Relaxed structures: Sc5InN6

In Sc5InN6, a fraction x of the Sc atoms was replaced by Y. Every composition used one cell of 12 atoms with 5 of these sites, and the atoms and the lattice relaxed.

Sc5InN6 (P2/m), relaxed in HSE06:
{"group": "P2/m", "cell": {"a": 5.529, "b": 3.197, "c": 7.811, "beta": 90.23}, "sites": [["In", "1f", 0, 0.5, 0.5], ["N", "1b", 0, 0.5, 0], ["N", "1d", 0.5, 0, 0], ["N", "2m", 0.1716, 0, 0.6732], ["N", "2n", 0.3423, 0.5, 0.3297], ["Sc", "1g", 0.5, 0, 0.5], ["Sc", "2m", 0.1677, 0, 0.1658], ["Sc", "2n", 0.3333, 0.5, 0.834]]}

Sc5InN6 (P2/m), relaxed in B3LYP:
{"group": "P2/m", "cell": {"a": 5.575, "b": 3.222, "c": 7.875, "beta": 90.25}, "sites": [["In", "1f", 0, 0.5, 0.5], ["N", "1b", 0, 0.5, 0], ["N", "1d", 0.5, 0, 0], ["N", "2m", 0.1718, 0, 0.6735], ["N", "2n", 0.3428, 0.5, 0.3294], ["Sc", "1g", 0.5, 0, 0.5], ["Sc", "2m", 0.1679, 0, 0.1654], ["Sc", "2n", 0.3334, 0.5, 0.8339]]}

YSc4InN6 (Pm), relaxed in HSE06:
{"group": "Pm", "cell": {"a": 5.628, "b": 3.245, "c": 7.914, "beta": 90.12}, "sites": [["In", "1b", 0.0011, 0.5, 0.4954], ["N", "1a", 0.1805, 0, 0.6681], ["N", "1a", 0.4927, 0, 0.0041], ["N", "1a", 0.8279, 0, 0.327], ["N", "1b", 0.0095, 0.5, 0.0082], ["N", "1b", 0.3421, 0.5, 0.3293], ["N", "1b", 0.6477, 0.5, 0.6615], ["Sc", "1a", 0.1701, 0, 0.1676], ["Sc", "1a", 0.4947, 0, 0.4987], ["Sc", "1b", 0.3349, 0.5, 0.8355], ["Sc", "1b", 0.6648, 0.5, 0.1721], ["Y", "1a", 0.834, 0, 0.8325]]}

Y3Sc2InN6 (P2/m), relaxed in HSE06:
{"group": "P2/m", "cell": {"a": 5.787, "b": 3.348, "c": 8.177, "beta": 90.12}, "sites": [["In", "1f", 0, 0.5, 0.5], ["N", "1b", 0, 0.5, 0], ["N", "1d", 0.5, 0, 0], ["N", "2m", 0.1711, 0, 0.6719], ["N", "2n", 0.3497, 0.5, 0.326], ["Sc", "2n", 0.337, 0.5, 0.8344], ["Y", "1g", 0.5, 0, 0.5], ["Y", "2m", 0.1659, 0, 0.1665]]}

Y3Sc2InN6 (P2/m), relaxed in B3LYP:
{"group": "P2/m", "cell": {"a": 5.842, "b": 3.378, "c": 8.252, "beta": 90.18}, "sites": [["In", "1f", 0, 0.5, 0.5], ["N", "1b", 0, 0.5, 0], ["N", "1d", 0.5, 0, 0], ["N", "2m", 0.1709, 0, 0.6718], ["N", "2n", 0.3518, 0.5, 0.325], ["Sc", "2n", 0.3383, 0.5, 0.8341], ["Y", "1g", 0.5, 0, 0.5], ["Y", "2m", 0.1658, 0, 0.1659]]}

Y4ScInN6 (Pm), relaxed in PBEsol:
{"group": "Pm", "cell": {"a": 5.851, "b": 3.376, "c": 8.235, "beta": 90.54}, "sites": [["In", "1b", 0.0069, 0.5, 0.4969], ["N", "1a", 0.1714, 0, 0.6739], ["N", "1a", 0.4929, 0, 0.9943], ["N", "1a", 0.8356, 0, 0.3366], ["N", "1b", 0.0044, 0.5, 0.9968], ["N", "1b", 0.3406, 0.5, 0.3316], ["N", "1b", 0.6426, 0.5, 0.6778], ["Sc", "1b", 0.3358, 0.5, 0.832], ["Y", "1a", 0.1691, 0, 0.1636], ["Y", "1a", 0.4967, 0, 0.5045], ["Y", "1a", 0.8361, 0, 0.8271], ["Y", "1b", 0.6679, 0.5, 0.1649]]}

Y4ScInN6 (Pm), relaxed in r2SCAN:
{"group": "Pm", "cell": {"a": 5.891, "b": 3.398, "c": 8.294, "beta": 90.49}, "sites": [["In", "1b", 0.0074, 0.5, 0.4967], ["N", "1a", 0.17, 0, 0.6723], ["N", "1a", 0.4927, 0, 0.9942], ["N", "1a", 0.8363, 0, 0.3373], ["N", "1b", 0.0046, 0.5, 0.9968], ["N", "1b", 0.3392, 0.5, 0.332], ["N", "1b", 0.6439, 0.5, 0.6772], ["Sc", "1b", 0.3361, 0.5, 0.8322], ["Y", "1a", 0.1689, 0, 0.1638], ["Y", "1a", 0.4969, 0, 0.5049], ["Y", "1a", 0.8363, 0, 0.8272], ["Y", "1b", 0.6676, 0.5, 0.1654]]}

Y5InN6 (P2/m), relaxed in HSE06:
{"group": "P2/m", "cell": {"a": 5.94, "b": 3.431, "c": 8.364, "beta": 90.48}, "sites": [["In", "1f", 0, 0.5, 0.5], ["N", "1b", 0, 0.5, 0], ["N", "1d", 0.5, 0, 0], ["N", "2m", 0.1639, 0, 0.6644], ["N", "2n", 0.3403, 0.5, 0.3316], ["Y", "1g", 0.5, 0, 0.5], ["Y", "2m", 0.1662, 0, 0.1709], ["Y", "2n", 0.331, 0.5, 0.8322]]}

Y5InN6 (P2/m), relaxed in B3LYP:
{"group": "P2/m", "cell": {"a": 5.998, "b": 3.462, "c": 8.444, "beta": 90.52}, "sites": [["In", "1f", 0, 0.5, 0.5], ["N", "1b", 0, 0.5, 0], ["N", "1d", 0.5, 0, 0], ["N", "2m", 0.1642, 0, 0.6651], ["N", "2n", 0.3413, 0.5, 0.331], ["Y", "1g", 0.5, 0, 0.5], ["Y", "2m", 0.1663, 0, 0.1709], ["Y", "2n", 0.3311, 0.5, 0.8326]]}
